Computed properties of VWB2 (Imm2)

This crystal was built from MoC (P-6m2) by replacing Mo by V, then replacing 50% of the V by W in an ordered pattern, then replacing C by B.

We optimised the atoms and lattice with plane-wave r2SCAN in VASP, keeping the symmetry. We then ran RPA@r2SCAN (VASP) on the result. For comparison we relaxed it with PBEsol (GPAW) and the machine-learned potential PET-OMat-S.

Computing times, on virtual CPUs of a shared AMD EPYC server
Method | k-points | One run
r2SCAN (VASP) | 14×14×14 | not given
r2SCAN (GPAW) | 14×14×14 | 5.2 min on 8 CPUs
PBEsol (GPAW) | 14×14×14 | 2.9 min on 4 CPUs
r2SCAN-L (VASP) | 14×14×14 | not given
SCAN (VASP) | 14×14×14 | not given
RPA@r2SCAN (VASP) | n/a | not given
PET-OMat-S | n/a | under 1 s on 1 CPU
PBEsol+DMFT (w2dynamics) | 14×14×14 | not given
One run is the wall time to compute the 4-atom cell from scratch, at fixed geometry with those k-points, plus any analysis of its bands, orbitals and charges, which differs between methods. The RPA's time for a cell covers about twenty starts of its program, on the primitive cell and several k-meshes, which count as one run. DMFT's k-points and times are for primitive cells, which can have fewer atoms, and one run covers its bands and all the iterations of its loop.

The cell's proportions changed by 30% as it relaxed. A machine-learned potential finds that this structure, once disturbed, distorts and gains at least 387 meV per atom. The RPA's numerical error is about 5 meV per atom in a crystal with a clear gap and 15 in one without, or at times three times that, so it doesn't resolve smaller differences. The density of states is a broadened average over interpolated bands, and can be 20% or more from the value at the Fermi level itself.

The crystal is orthorhombic (Imm2). Its primitive cell in POSCAR format:
VWB2
1.0
1.083 -2.4452 3.0851
2.6591 0.2847 -3.0851
-1.083 2.4452 3.0851
B V W
2 1 1
Direct
0.1458 0.4044 0.7414
0.663 0.4044 0.2586
0.9285 0.9285 0
0.4293 0.9293 0.5

Method | Formation energy (eV/atom) | Volume per atom (Å³) | Density of states within 0.4 eV of E_F (states/eV per atom)
r2SCAN | 0.075 | 10.51 | 0.46
PBEsol | 0.064 | 10.34 | 0.52
RPA@r2SCAN | 0.096 | n/a | n/a
PET-OMat-S | 0.061 | 10.66 | n/a

It has no band gap in r2SCAN, and the states at the Fermi level are mainly V d and W d. Dynamical mean-field theory (PBEsol+DMFT in w2dynamics; U = 4.9 eV and J = 0.64 eV on V d) describes the paramagnet at 600 K. Such results depend on U and J. The paramagnet is a Fermi liquid. It has a mass enhancement of 1.1 and no large unscreened d moment.

At 0 K, PET-OMat-S finds it unstable, with imaginary vibration at the zone centre (down to 160i cm⁻¹). In r2SCAN it is unstable against its elements.